Orthorhombic CIAs from first principles

This crystal was built from CBrN (Pmmn) by replacing Br by I, then replacing N by As.

How was it computed?
VASP relaxed the cell in HSE06+D3, with PBE PAW potentials (C, As, I_GW), a 520 eV cutoff, Gaussian smearing of 0.02 eV, 25% exact exchange screened at 0.2 1/Å, and energies, forces and stresses corrected to twice the k-points along each axis by r2SCAN's change. A copy was also relaxed with r2SCAN+D3(BJ) (VASP).

Computing times, on virtual CPUs of a shared AMD EPYC server
Method | k-points | One run
HSE06+D3 (VASP) | 4×3×3 | not given
r2SCAN+D3(BJ) (VASP) | 5×3×4 | not given
TASK (GPAW) | 5×3×4 | 3.9 min on 2 CPUs
TASK (GPAW, second run) | 5×3×4 | 4.2 min on 2 CPUs
DD-r2SCANH (VASP) | 3×2×2 | not given
HSE06+BSE (VASP) | 6×4×4 | not given
One run is the wall time to compute the 6-atom cell from scratch, at fixed geometry with those k-points, plus any analysis of its bands, orbitals and charges, which differs between methods. One run of DD-r2SCANH (VASP) leaves out the run for its permittivity. Semilocal runs correct the energies, forces and stresses of HSE06+D3 (VASP) for a coarse k-mesh, and a single run's time leaves them out. The time of a method with +BSE in its name includes its semilocal bands and screening, but not the run whose gap it borrows.

The cell's proportions changed by 23% as it relaxed. A machine-learned potential finds that this structure, once disturbed, distorts and gains at least 15 meV per atom. Spin-orbit coupling is left out of the properties listed below, though the crystal holds I. The formation energy's elemental references include diamond-cubic C and the I2 molecule. HSE06+D3 (VASP): In tests on layered crystals, this functional mostly had a layer's own lattice within 1%, but put the layers 2 to 3% too far apart. The HSE06+D3 k-mesh is coarse, which can put its gap about 0.05 eV off.

What does the calculation predict?
Property | HSE06+D3 | r2SCAN+D3(BJ)
Band gap (eV) | 3.27 | 2.31
Formation energy (eV/atom) | n/a | 1.045
Volume per atom (Å³) | 39.03 | 34.31
Harmonic-mean electron mass (m_e) | 0.755 | 0.702

In HSE06+D3 the gap is indirect; the conduction edge is mainly C p and As p. TASK in the program GPAW disagrees on the harmonic-mean electron mass, giving 1.072 m_e. TASK in the program GPAW disagrees on the harmonic-mean electron mass, giving 1.072 m_e. Excitons were added by the Bethe-Salpeter equation (HSE06+BSE, in VASP), on r2SCAN bands moved rigidly to the gap of HSE06+D3. In tests, such excitons' binding energies lay 10 to 90% above those of published calculations. The ions are held still. In a polar crystal their screening weakens the real binding, at times severalfold if it is well under 1 eV. HSE06's gap is often 1 to 3 eV too narrow in a wide-gap crystal, and about 1 eV in a thin film, which puts the excitons too low by as much, and an index up to 15% too high. In HSE06+BSE, the lowest direct exciton's binding energy is 2.27 eV and the lowest bright exciton's energy is 2.82 eV. The binding energy counts from the smallest direct gap, and that exciton is dark or weak.

What is known of its stability?
At 0 K, the machine-learned potential PET-OMat-S+D3(BJ) finds a vibration that is very soft or unstable. In r2SCAN+D3(BJ) it is unstable against its elements.

Where are the atoms?
{"space_group": "Pmmn (No. 59, origin choice 1)", "abc_angstrom": [4.623, 6.776, 7.474], "angles": [90, 90, 90], "sites": [["C", "2a", 0, 0, 0.9365], ["As", "2a", 0, 0, 0.1576], ["I", "2a", 0, 0, 0.6721]]}